Crystal record: RhCuZn2 (P4/mmm)

This crystal was built from CoCuZn2 (P4/mmm; itself made from NiZn by substitution) by replacing Co by Rh.

PBE: plane-wave DFT (VASP), gave the structure
PET-OMat-S: machine-learned potential, relaxed for itself

Computing times, on virtual CPUs of a shared server
Method | k-points | One run
PBE (VASP) | 14×14×6 | 1.8 min on 1 CPU
PET-OMat-S | n/a | under 1 s on 1 CPU
One run is the wall time to compute the 4-atom cell from scratch, at fixed geometry with those k-points, plus any analysis of its bands, orbitals and charges, which differs between methods.

The cell's proportions changed by 25% as it relaxed. The density of states is a broadened average over interpolated bands, and can be 20% or more from the value at the Fermi level itself. The Fermi velocity is from interpolated bands, which at times puts it 10 to 20% too low.

The crystal is tetragonal (P4/mmm). Its primitive cell in JSON:
{"lattice_angstrom": [[3.0631, 0.0, 0.0], [0.0, 3.0631, 0.0], [0.0, 0.0, 5.742]], "species": ["Rh", "Cu", "Zn", "Zn"], "fractional": [[0.0, 0.0, 0.0], [0.0, 0.0, 0.5], [0.5, 0.5, 0.2525], [0.5, 0.5, 0.7475]]}

Property | PBE | PET-OMat-S
Formation energy (eV/atom) | −0.253 | −0.270
Volume per atom (Å³) | 13.47 | 13.41
Bulk modulus (GPa) | n/a | 137
Density of states at E_F (states/eV per atom) | 0.36 | n/a
Mean Fermi velocity (10⁵ m/s) | 6.1 | n/a

It has no band gap in PBE.

At 0 K, PET-OMat-S finds no imaginary vibration in a supercell of 16 atoms.